Relaxed structures: BaIn2

Biaxial strain was applied to BaIn2 in the (001) plane. Positive strain is tensile. The atoms and the rest of the lattice relaxed, so that the only stress is the imposed one.

BaIn2 (Imma), relaxed in mBEEF (VASP):
{"group": "Imma", "cell": {"a": 5.281, "b": 8.64, "c": 8.617}, "sites": [["Ba", "4e", 0, 0.25, 0.9518], ["In", "8h", 0, 0.0694, 0.3394]]}

BaIn2 (Imma), relaxed in r2SCAN+SOC (our DFT code):
{"group": "Imma", "cell": {"a": 5.276, "b": 8.606, "c": 8.603}, "sites": [["Ba", "4e", 0, 0.25, 0.9524], ["In", "8h", 0, 0.0688, 0.3394]]}

BaIn2 (Imma), relaxed in WC (SIESTA):
{"group": "Imma", "cell": {"a": 5.245, "b": 8.48, "c": 8.502}, "sites": [["Ba", "4e", 0, 0.25, 0.9514], ["In", "8h", 0, 0.0674, 0.3387]]}

BaIn2 (Imma), -1.5% biaxial strain in the (001) plane, relaxed in r2SCAN (our DFT code):
{"group": "Imma", "cell": {"a": 5.198, "b": 8.481, "c": 8.727}, "sites": [["Ba", "4e", 0, 0.25, 0.9519], ["In", "8h", 0, 0.0675, 0.3392]]}

BaIn2 (Imma), -1.5% biaxial strain in the (001) plane, relaxed in PBEsol (our DFT code):
{"group": "Imma", "cell": {"a": 5.134, "b": 8.338, "c": 8.592}, "sites": [["Ba", "4e", 0, 0.25, 0.9514], ["In", "8h", 0, 0.0663, 0.3387]]}

BaIn2 (Imma), -1.5% biaxial strain in the (001) plane, relaxed in HSE06 (our DFT code):
{"group": "Imma", "cell": {"a": 5.192, "b": 8.477, "c": 8.723}, "sites": [["Ba", "4e", 0, 0.25, 0.953], ["In", "8h", 0, 0.0675, 0.3393]]}

BaIn2 (Imma), -1.5% biaxial strain in the (001) plane, relaxed in WC (SIESTA):
{"group": "Imma", "cell": {"a": 5.167, "b": 8.353, "c": 8.62}, "sites": [["Ba", "4e", 0, 0.25, 0.9514], ["In", "8h", 0, 0.0659, 0.3388]]}

BaIn2 (Imma), -0.75% biaxial strain in the (001) plane, relaxed in r2SCAN (our DFT code):
{"group": "Imma", "cell": {"a": 5.237, "b": 8.546, "c": 8.668}, "sites": [["Ba", "4e", 0, 0.25, 0.9522], ["In", "8h", 0, 0.0681, 0.3393]]}

BaIn2 (Imma), -0.75% biaxial strain in the (001) plane, relaxed in PBEsol (our DFT code):
{"group": "Imma", "cell": {"a": 5.173, "b": 8.401, "c": 8.533}, "sites": [["Ba", "4e", 0, 0.25, 0.9516], ["In", "8h", 0, 0.067, 0.3387]]}

BaIn2 (Imma), -0.75% biaxial strain in the (001) plane, relaxed in HSE06 (our DFT code):
{"group": "Imma", "cell": {"a": 5.231, "b": 8.542, "c": 8.67}, "sites": [["Ba", "4e", 0, 0.25, 0.9533], ["In", "8h", 0, 0.0681, 0.3395]]}

BaIn2 (Imma), -0.75% biaxial strain in the (001) plane, relaxed in WC (SIESTA):
{"group": "Imma", "cell": {"a": 5.206, "b": 8.417, "c": 8.559}, "sites": [["Ba", "4e", 0, 0.25, 0.9515], ["In", "8h", 0, 0.0667, 0.3387]]}

BaIn2 (Imma), +0.75% biaxial strain in the (001) plane, relaxed in r2SCAN (our DFT code):
{"group": "Imma", "cell": {"a": 5.316, "b": 8.675, "c": 8.56}, "sites": [["Ba", "4e", 0, 0.25, 0.9524], ["In", "8h", 0, 0.0694, 0.3395]]}

BaIn2 (Imma), +0.75% biaxial strain in the (001) plane, relaxed in PBEsol (our DFT code):
{"group": "Imma", "cell": {"a": 5.251, "b": 8.528, "c": 8.422}, "sites": [["Ba", "4e", 0, 0.25, 0.9512], ["In", "8h", 0, 0.0685, 0.3388]]}

BaIn2 (Imma), +0.75% biaxial strain in the (001) plane, relaxed in HSE06 (our DFT code):
{"group": "Imma", "cell": {"a": 5.31, "b": 8.671, "c": 8.57}, "sites": [["Ba", "4e", 0, 0.25, 0.9535], ["In", "8h", 0, 0.0695, 0.3397]]}

BaIn2 (Imma), +0.75% biaxial strain in the (001) plane, relaxed in WC (SIESTA):
{"group": "Imma", "cell": {"a": 5.285, "b": 8.544, "c": 8.446}, "sites": [["Ba", "4e", 0, 0.25, 0.9512], ["In", "8h", 0, 0.0682, 0.3387]]}

BaIn2 (Imma), +1.5% biaxial strain in the (001) plane, relaxed in r2SCAN (our DFT code):
{"group": "Imma", "cell": {"a": 5.356, "b": 8.74, "c": 8.509}, "sites": [["Ba", "4e", 0, 0.25, 0.9524], ["In", "8h", 0, 0.07, 0.3396]]}

BaIn2 (Imma), +1.5% biaxial strain in the (001) plane, relaxed in PBEsol (our DFT code):
{"group": "Imma", "cell": {"a": 5.29, "b": 8.592, "c": 8.369}, "sites": [["Ba", "4e", 0, 0.25, 0.9508], ["In", "8h", 0, 0.0693, 0.3388]]}

BaIn2 (Imma), +1.5% biaxial strain in the (001) plane, relaxed in mBEEF (VASP):
{"group": "Imma", "cell": {"a": 5.36, "b": 8.77, "c": 8.504}, "sites": [["Ba", "4e", 0, 0.25, 0.9517], ["In", "8h", 0, 0.0708, 0.3397]]}

BaIn2 (Imma), +1.5% biaxial strain in the (001) plane, relaxed in r2SCAN+SOC (our DFT code):
{"group": "Imma", "cell": {"a": 5.355, "b": 8.735, "c": 8.501}, "sites": [["Ba", "4e", 0, 0.25, 0.9524], ["In", "8h", 0, 0.0701, 0.3396]]}

BaIn2 (Imma), +1.5% biaxial strain in the (001) plane, relaxed in HSE06 (our DFT code):
{"group": "Imma", "cell": {"a": 5.35, "b": 8.735, "c": 8.523}, "sites": [["Ba", "4e", 0, 0.25, 0.9534], ["In", "8h", 0, 0.0702, 0.3398]]}

BaIn2 (Imma), +1.5% biaxial strain in the (001) plane, relaxed in WC (SIESTA):
{"group": "Imma", "cell": {"a": 5.325, "b": 8.607, "c": 8.392}, "sites": [["Ba", "4e", 0, 0.25, 0.9507], ["In", "8h", 0, 0.0691, 0.3386]]}

BaIn2 (Imma), +1.5% biaxial strain in the (001) plane, other dimensions held, relaxed in r2SCAN (our DFT code):
{"group": "Imma", "cell": {"a": 5.356, "b": 8.74, "c": 8.612}, "sites": [["Ba", "4e", 0, 0.25, 0.954], ["In", "8h", 0, 0.0694, 0.3395]]}

BaIn2 (Imma), +1.5% biaxial strain in the (001) plane, other dimensions held, relaxed in PBEsol (our DFT code):
{"group": "Imma", "cell": {"a": 5.29, "b": 8.592, "c": 8.476}, "sites": [["Ba", "4e", 0, 0.25, 0.9528], ["In", "8h", 0, 0.0685, 0.3388]]}

BaIn2 (Imma), +1.5% biaxial strain in the (001) plane, other dimensions held, relaxed in HSE06 (our DFT code):
{"group": "Imma", "cell": {"a": 5.35, "b": 8.735, "c": 8.619}, "sites": [["Ba", "4e", 0, 0.25, 0.9548], ["In", "8h", 0, 0.0696, 0.3397]]}

BaIn2 (Imma), +1.5% biaxial strain in the (001) plane, other dimensions held, relaxed in WC (SIESTA):
{"group": "Imma", "cell": {"a": 5.325, "b": 8.607, "c": 8.502}, "sites": [["Ba", "4e", 0, 0.25, 0.9527], ["In", "8h", 0, 0.0683, 0.3387]]}
